Mg2MnI6 (P-31m)

The starting structure is a calculated one from the Alexandria database (agm005690410).

Method
Structure relaxed by r2SCAN+rVV10 in our DFT code. Also run on that structure: G0W0@r2SCAN (VASP). Relaxed separately: rVV10 (our DFT code).

Computing times, on virtual CPUs of a shared AMD EPYC server
Method | k-points | One run
r2SCAN+rVV10 (our DFT code) | 4×4×4 | 44 s on 2 CPUs
rVV10 (our DFT code) | 4×4×4 | 58 s on 1 CPU
LAK (VASP) | 4×4×4 | not given
r2SCAN+SOC (VASP) | 4×4×4 | not given
SCAN+rVV10 (VASP) | 4×4×4 | not given
HSE06 (VASP) | 2×2×2 | not given
DD-RSH-CAM (our DFT code) | 2×2×2 | 2.3 min on 1 CPU
G0W0@r2SCAN (VASP) | 3×3×2 | not given
evGW0@r2SCAN (VASP) | 2×2×2 | not given
PBEsol+DMFT (w2dynamics) | 6×6×6 | not given
One run is the wall time to compute the 9-atom cell from scratch, at fixed geometry with those k-points, plus any analysis of its bands, orbitals and charges, which differs between methods. One run of DD-RSH-CAM (our DFT code) leaves out the run for its permittivity. DMFT's k-points and times are for primitive cells, which can have fewer atoms, and one run covers its bands and all the iterations of its loop.

The G0W0@r2SCAN gap is rough, as its basis and k-mesh aren't fully converged. Spin-orbit coupling is left out of the properties listed below, though the crystal holds I. The formation energy's elemental references include the I2 molecule and antiferromagnetic fcc Mn. Bulk Mg2MnI6 was computed with parallel spins. At its relaxed geometry under rVV10, the lower of two antiparallel starts ends within 15 meV per magnetic atom, so the true order is left open. A review of the runs doubts the band gap from G0W0@r2SCAN (VASP), as the k-points may have missed a band edge, or a crossing of bands.

Properties
Band gap (eV): r2SCAN+rVV10 gives 2.64, G0W0@r2SCAN gives 4.91, rVV10 gives 1.48
Formation energy (eV/atom): r2SCAN+rVV10 gives −1.363, rVV10 gives −1.178
Spin moment per atom (μB): r2SCAN+rVV10 gives 0.56, rVV10 gives 0.56
Volume per atom (Å³): r2SCAN+rVV10 gives 33.99, rVV10 gives 34.25

In r2SCAN+rVV10 the valence edge is mainly I p and Mn d; the conduction edge is mainly Mn d. The self-consistent evGW0@r2SCAN in the program VASP gives a band gap of 4.94 eV. Dynamical mean-field theory (PBEsol+DMFT in w2dynamics; U = 6.8 eV and J = 0.76 eV on Mn d; a static U of 3 eV on I p) describes the paramagnet at 600 K. Such results depend on U and J, and a gap is typically 0.6 eV off. The paramagnet is an insulator, whose states are 19% Mn d just below the gap and 1% just above. It has a gap of about 3.9 eV and unscreened d moments of up to 4.9 μB.

Stability
At 0 K, rVV10 finds no imaginary vibration at the zone centre.

Structure
The crystal is trigonal (P-31m). Its primitive cell in POSCAR format:
Mg2MnI6
1.0
7.1739 0 0
-3.587 6.2128 0
0 0 6.8644
Mg Mn I
2 1 6
Direct
0.3333 0.6667 0
0.6667 0.3333 0
0 0 0
0.3318 0 0.2426
0.6682 0 0.7574
0 0.3318 0.2426
0 0.6682 0.7574
0.6682 0.6682 0.2426
0.3318 0.3318 0.7574